Relaxed structures: Co2CuAl4

In Co2CuAl4, every Al atom was replaced by In or Sn. Each began in the structure of Co2CuAl4, and the atoms and the lattice relaxed within its symmetry.

Co2CuIn4 (C2/m), spin-polarized, unstable to distortion according to a learned potential, relaxed in PBEsol:
{"group": "C2/m", "cell": {"a": 11.302, "b": 2.979, "c": 7.236, "beta": 90.69}, "sites": [["Co", "4i", 0.1865, 0.5, 0.6025], ["Cu", "2c", 0, 0, 0.5], ["In", "4i", 0.1038, 0, 0.8704], ["In", "4i", 0.1374, 0.5, 0.2567]]}

Co2CuSn4 (C2/m), unstable to distortion according to a learned potential, relaxed in PBEsol:
{"group": "C2/m", "cell": {"a": 11.514, "b": 3.034, "c": 8.178, "beta": 103.76}, "sites": [["Co", "4i", 0.157, 0.5, 0.3965], ["Cu", "2c", 0, 0, 0.5], ["Sn", "4i", 0.0222, 0, 0.1804], ["Sn", "4i", 0.1943, 0.5, 0.7137]]}

Co2CuIn4 (C2/m), held on the lattice of Co2CuAl4, spin-polarized, relaxed in r2SCAN:
{"group": "C2/m", "cell": {"a": 10.311, "b": 2.753, "c": 6.654, "beta": 91.93}, "sites": [["Co", "4i", 0.1869, 0.5, 0.6066], ["Cu", "2c", 0, 0, 0.5], ["In", "4i", 0.1149, 0, 0.8861], ["In", "4i", 0.1256, 0.5, 0.2512]]}

Co2CuIn4 (C2/m), held on the lattice of Co2CuAl4, spin-polarized, relaxed in PBEsol:
{"group": "C2/m", "cell": {"a": 10.435, "b": 2.728, "c": 6.585, "beta": 92.56}, "sites": [["Co", "4i", 0.1865, 0.5, 0.6071], ["Cu", "2c", 0, 0, 0.5], ["In", "4i", 0.1129, 0, 0.8843], ["In", "4i", 0.1283, 0.5, 0.2501]]}
